Relaxed structures: YInIr2O7

In YInIr2O7, every Ir atom was replaced by Ru, Hf or Pt. Each began in the structure of YInIr2O7, and the atoms and the lattice relaxed within its symmetry.

YInIr2O7 (Imma), relaxed in r2SCAN:
{"group": "Imma", "cell": {"a": 7.009, "b": 7.248, "c": 10.068}, "sites": [["In", "4d", 0.25, 0.25, 0.75], ["Ir", "4a", 0, 0, 0], ["Ir", "4c", 0.25, 0.25, 0.25], ["O", "4e", 0, 0.25, 0.3416], ["O", "4e", 0, 0.25, 0.6277], ["O", "4e", 0, 0.25, 0.9109], ["O", "16j", 0.2051, 0.0354, 0.13], ["Y", "4b", 0, 0, 0.5]]}

YInIr2O7 (Imma), relaxed in r2SCAN+rVV10:
{"group": "Imma", "cell": {"a": 6.989, "b": 7.228, "c": 10.043}, "sites": [["In", "4d", 0.25, 0.25, 0.75], ["Ir", "4a", 0, 0, 0], ["Ir", "4c", 0.25, 0.25, 0.25], ["O", "4e", 0, 0.25, 0.3421], ["O", "4e", 0, 0.25, 0.6278], ["O", "4e", 0, 0.25, 0.9108], ["O", "16j", 0.2054, 0.0348, 0.1301], ["Y", "4b", 0, 0, 0.5]]}

YInIr2O7 (Imma), relaxed in HISS:
{"group": "Imma", "cell": {"a": 6.928, "b": 7.222, "c": 9.971}, "sites": [["In", "4d", 0.25, 0.25, 0.75], ["Ir", "4a", 0, 0, 0], ["Ir", "4c", 0.25, 0.25, 0.25], ["O", "4e", 0, 0.25, 0.3494], ["O", "4e", 0, 0.25, 0.6313], ["O", "4e", 0, 0.25, 0.9133], ["O", "16j", 0.1993, 0.0338, 0.1309], ["Y", "4b", 0, 0, 0.5]]}

YInRu2O7 (Imma), spin-polarized, not the ground state, relaxed in PBEsol (doubtful):
{"group": "Imma", "cell": {"a": 6.988, "b": 7.201, "c": 10.01}, "sites": [["In", "4d", 0.25, 0.25, 0.75], ["O", "4e", 0, 0.25, 0.3386], ["O", "4e", 0, 0.25, 0.6286], ["O", "4e", 0, 0.25, 0.9164], ["O", "16j", 0.2058, 0.0397, 0.1276], ["Ru", "4a", 0, 0, 0], ["Ru", "4c", 0.25, 0.25, 0.25], ["Y", "4b", 0, 0, 0.5]]}

YInRu2O7 (Imma), spin-polarized, not the ground state, relaxed in r2SCAN+rVV10:
{"group": "Imma", "cell": {"a": 7.041, "b": 7.18, "c": 10.039}, "sites": [["In", "4d", 0.25, 0.25, 0.75], ["O", "4e", 0, 0.25, 0.3402], ["O", "4e", 0, 0.25, 0.6323], ["O", "4e", 0, 0.25, 0.9144], ["O", "16j", 0.2111, 0.0359, 0.1267], ["Ru", "4a", 0, 0, 0], ["Ru", "4c", 0.25, 0.25, 0.25], ["Y", "4b", 0, 0, 0.5]]}

YInRu2O7 (Imma), spin-polarized, not the ground state, relaxed in HSE06:
{"group": "Imma", "cell": {"a": 7.031, "b": 7.176, "c": 10.029}, "sites": [["In", "4d", 0.25, 0.25, 0.75], ["O", "4e", 0, 0.25, 0.3385], ["O", "4e", 0, 0.25, 0.6324], ["O", "4e", 0, 0.25, 0.9147], ["O", "16j", 0.2103, 0.0376, 0.1265], ["Ru", "4a", 0, 0, 0], ["Ru", "4c", 0.25, 0.25, 0.25], ["Y", "4b", 0, 0, 0.5]]}

YInRu2O7 (Imma), spin-polarized, not the ground state, relaxed in HISS:
{"group": "Imma", "cell": {"a": 7.005, "b": 7.142, "c": 9.991}, "sites": [["In", "4d", 0.25, 0.25, 0.75], ["O", "4e", 0, 0.25, 0.3382], ["O", "4e", 0, 0.25, 0.634], ["O", "4e", 0, 0.25, 0.9149], ["O", "16j", 0.2104, 0.0375, 0.1266], ["Ru", "4a", 0, 0, 0], ["Ru", "4c", 0.25, 0.25, 0.25], ["Y", "4b", 0, 0, 0.5]]}

YInHf2O7 (Imma), unstable to distortion according to a learned potential, relaxed in PBEsol (doubtful: two programs disagree under PBEsol):
{"group": "Imma", "cell": {"a": 7.222, "b": 7.442, "c": 10.356}, "sites": [["Hf", "4a", 0, 0, 0], ["Hf", "4c", 0.25, 0.25, 0.25], ["In", "4d", 0.25, 0.25, 0.75], ["O", "4e", 0, 0.25, 0.3458], ["O", "4e", 0, 0.25, 0.6364], ["O", "4e", 0, 0.25, 0.9127], ["O", "16j", 0.2171, 0.0366, 0.125], ["Y", "4b", 0, 0, 0.5]]}

YInHf2O7 (Imma), unstable to distortion according to a learned potential, relaxed in r2SCAN+rVV10:
{"group": "Imma", "cell": {"a": 7.239, "b": 7.426, "c": 10.363}, "sites": [["Hf", "4a", 0, 0, 0], ["Hf", "4c", 0.25, 0.25, 0.25], ["In", "4d", 0.25, 0.25, 0.75], ["O", "4e", 0, 0.25, 0.3449], ["O", "4e", 0, 0.25, 0.6374], ["O", "4e", 0, 0.25, 0.9133], ["O", "16j", 0.2163, 0.0361, 0.1254], ["Y", "4b", 0, 0, 0.5]]}

YInHf2O7 (Imma), unstable to distortion according to a learned potential, relaxed in HSE06:
{"group": "Imma", "cell": {"a": 7.244, "b": 7.454, "c": 10.386}, "sites": [["Hf", "4a", 0, 0, 0], ["Hf", "4c", 0.25, 0.25, 0.25], ["In", "4d", 0.25, 0.25, 0.75], ["O", "4e", 0, 0.25, 0.3447], ["O", "4e", 0, 0.25, 0.6379], ["O", "4e", 0, 0.25, 0.9137], ["O", "16j", 0.2162, 0.0369, 0.1252], ["Y", "4b", 0, 0, 0.5]]}

YInHf2O7 (Imma), unstable to distortion according to a learned potential, relaxed in HISS:
{"group": "Imma", "cell": {"a": 7.225, "b": 7.421, "c": 10.354}, "sites": [["Hf", "4a", 0, 0, 0], ["Hf", "4c", 0.25, 0.25, 0.25], ["In", "4d", 0.25, 0.25, 0.75], ["O", "4e", 0, 0.25, 0.3448], ["O", "4e", 0, 0.25, 0.6394], ["O", "4e", 0, 0.25, 0.9142], ["O", "16j", 0.2161, 0.0363, 0.1255], ["Y", "4b", 0, 0, 0.5]]}

YInPt2O7 (Imma), relaxed in PBEsol:
{"group": "Imma", "cell": {"a": 7.101, "b": 7.14, "c": 10.061}, "sites": [["In", "4d", 0.25, 0.25, 0.75], ["O", "4e", 0, 0.25, 0.343], ["O", "4e", 0, 0.25, 0.6315], ["O", "4e", 0, 0.25, 0.9106], ["O", "16j", 0.2148, 0.033, 0.1261], ["Pt", "4a", 0, 0, 0], ["Pt", "4c", 0.25, 0.25, 0.25], ["Y", "4b", 0, 0, 0.5]]}

YInPt2O7 (Imma), relaxed in r2SCAN+rVV10:
{"group": "Imma", "cell": {"a": 7.098, "b": 7.141, "c": 10.065}, "sites": [["In", "4d", 0.25, 0.25, 0.75], ["O", "4e", 0, 0.25, 0.3429], ["O", "4e", 0, 0.25, 0.6328], ["O", "4e", 0, 0.25, 0.9104], ["O", "16j", 0.2144, 0.0321, 0.1267], ["Pt", "4a", 0, 0, 0], ["Pt", "4c", 0.25, 0.25, 0.25], ["Y", "4b", 0, 0, 0.5]]}

YInPt2O7 (Imma), relaxed in HSE06:
{"group": "Imma", "cell": {"a": 7.082, "b": 7.135, "c": 10.05}, "sites": [["In", "4d", 0.25, 0.25, 0.75], ["O", "4e", 0, 0.25, 0.3417], ["O", "4e", 0, 0.25, 0.6331], ["O", "4e", 0, 0.25, 0.9121], ["O", "16j", 0.2131, 0.0338, 0.1266], ["Pt", "4a", 0, 0, 0], ["Pt", "4c", 0.25, 0.25, 0.25], ["Y", "4b", 0, 0, 0.5]]}

YInPt2O7 (Imma), relaxed in HISS:
{"group": "Imma", "cell": {"a": 7.045, "b": 7.101, "c": 10.002}, "sites": [["In", "4d", 0.25, 0.25, 0.75], ["O", "4e", 0, 0.25, 0.3408], ["O", "4e", 0, 0.25, 0.6345], ["O", "4e", 0, 0.25, 0.9129], ["O", "16j", 0.2122, 0.0345, 0.1269], ["Pt", "4a", 0, 0, 0], ["Pt", "4c", 0.25, 0.25, 0.25], ["Y", "4b", 0, 0, 0.5]]}

YInHf2O7 (Imma), held on the lattice of YInIr2O7, relaxed in r2SCAN:
{"group": "Imma", "cell": {"a": 7.011, "b": 7.248, "c": 10.068}, "sites": [["Hf", "4a", 0, 0, 0], ["Hf", "4c", 0.25, 0.25, 0.25], ["In", "4d", 0.25, 0.25, 0.75], ["O", "4e", 0, 0.25, 0.3495], ["O", "4e", 0, 0.25, 0.6363], ["O", "4e", 0, 0.25, 0.9107], ["O", "16j", 0.2192, 0.0316, 0.1266], ["Y", "4b", 0, 0, 0.5]]}

YInHf2O7 (Imma), held on the lattice of YInIr2O7, relaxed in PBEsol:
{"group": "Imma", "cell": {"a": 6.998, "b": 7.223, "c": 10.042}, "sites": [["Hf", "4a", 0, 0, 0], ["Hf", "4c", 0.25, 0.25, 0.25], ["In", "4d", 0.25, 0.25, 0.75], ["O", "4e", 0, 0.25, 0.3506], ["O", "4e", 0, 0.25, 0.6358], ["O", "4e", 0, 0.25, 0.9098], ["O", "16j", 0.2204, 0.0311, 0.1263], ["Y", "4b", 0, 0, 0.5]]}

YInHf2O7 (Imma), held on the lattice of YInIr2O7, relaxed in r2SCAN+rVV10:
{"group": "Imma", "cell": {"a": 6.988, "b": 7.229, "c": 10.043}, "sites": [["Hf", "4a", 0, 0, 0], ["Hf", "4c", 0.25, 0.25, 0.25], ["In", "4d", 0.25, 0.25, 0.75], ["O", "4e", 0, 0.25, 0.35], ["O", "4e", 0, 0.25, 0.6362], ["O", "4e", 0, 0.25, 0.9104], ["O", "16j", 0.2195, 0.0311, 0.1268], ["Y", "4b", 0, 0, 0.5]]}

YInHf2O7 (Imma), held on the lattice of YInIr2O7, relaxed in HSE06:
{"group": "Imma", "cell": {"a": 6.961, "b": 7.241, "c": 10.022}, "sites": [["Hf", "4a", 0, 0, 0], ["Hf", "4c", 0.25, 0.25, 0.25], ["In", "4d", 0.25, 0.25, 0.75], ["O", "4e", 0, 0.25, 0.3507], ["O", "4e", 0, 0.25, 0.6362], ["O", "4e", 0, 0.25, 0.9108], ["O", "16j", 0.2198, 0.0314, 0.1268], ["Y", "4b", 0, 0, 0.5]]}

YInHf2O7 (Imma), held on the lattice of YInIr2O7, relaxed in HISS:
{"group": "Imma", "cell": {"a": 6.921, "b": 7.222, "c": 9.977}, "sites": [["Hf", "4a", 0, 0, 0], ["Hf", "4c", 0.25, 0.25, 0.25], ["In", "4d", 0.25, 0.25, 0.75], ["O", "4e", 0, 0.25, 0.351], ["O", "4e", 0, 0.25, 0.637], ["O", "4e", 0, 0.25, 0.9112], ["O", "16j", 0.2197, 0.0311, 0.1272], ["Y", "4b", 0, 0, 0.5]]}
